Crystal record: Y3PdPtCd4 (Cm)

Y3PdPtCd4 was built from Y3Pd2Zn4 (C2/m) by replacing Zn by Cd, then replacing 50% of the Pd by Pt in an ordered pattern.

Method
VASP relaxed the cell in r2SCAN, with PBE PAW potentials (Y_sv, Pd, Cd, Pt), a 450 eV cutoff, Gaussian smearing of 0.1 eV. A copy was also relaxed with PBEsol (VASP) and the machine-learned potential PET-OMAD-S.

Computing times, on virtual CPUs of a shared Intel Xeon server
Method | k-points | One run
r2SCAN (VASP) | 8×8×4 | not given
r2SCAN (GPAW) | 8×8×4 | 13 min on 8 CPUs
PBEsol (VASP) | 8×8×4 | not given
TASK (VASP) | 8×8×4 | not given
PET-OMAD-S | n/a | under 1 s on 1 CPU
One run is the wall time to compute the 9-atom cell from scratch, at fixed geometry with those k-points, plus any analysis of its bands, orbitals and charges, which differs between methods.

The density of states is a broadened average over interpolated bands, and can be 20% or more from the value at the Fermi level itself. The k-mesh alone can make changes of about 3% in the density of states, so its trend here is hardly resolved.

Structure
{"space_group": "Cm (No. 8)", "abc_angstrom": [13.624, 4, 9.286], "angles": [90, 125.25, 90], "sites": [["Cd", "2a", 0.9832, 0, 0.3244], ["Cd", "2a", 0.0176, 0, 0.6739], ["Cd", "2a", 0.3226, 0, 0.9986], ["Cd", "2a", 0.6795, 0, 0.0087], ["Y", "2a", 0.9991, 0, 0.997], ["Y", "2a", 0.3017, 0, 0.3755], ["Y", "2a", 0.7014, 0, 0.6263], ["Pt", "2a", 0.3856, 0, 0.7326], ["Pd", "2a", 0.6094, 0, 0.2629]]}

Properties
Property | Method and value
Formation energy (eV/atom) | r2SCAN gives −0.653, PBEsol gives −0.600, PET-OMAD-S gives −0.607
Volume per atom (Å³) | r2SCAN gives 22.96, PBEsol gives 22.18, PET-OMAD-S gives 22.06
Bulk modulus (GPa) | PET-OMAD-S gives 73
Density of states within 0.4 eV of E_F (states/eV per atom) | r2SCAN gives 0.44, PBEsol gives 0.47

It has no band gap in r2SCAN.

Stability
At 0 K, PET-OMAD-S finds no imaginary vibration in a supercell of 36 atoms.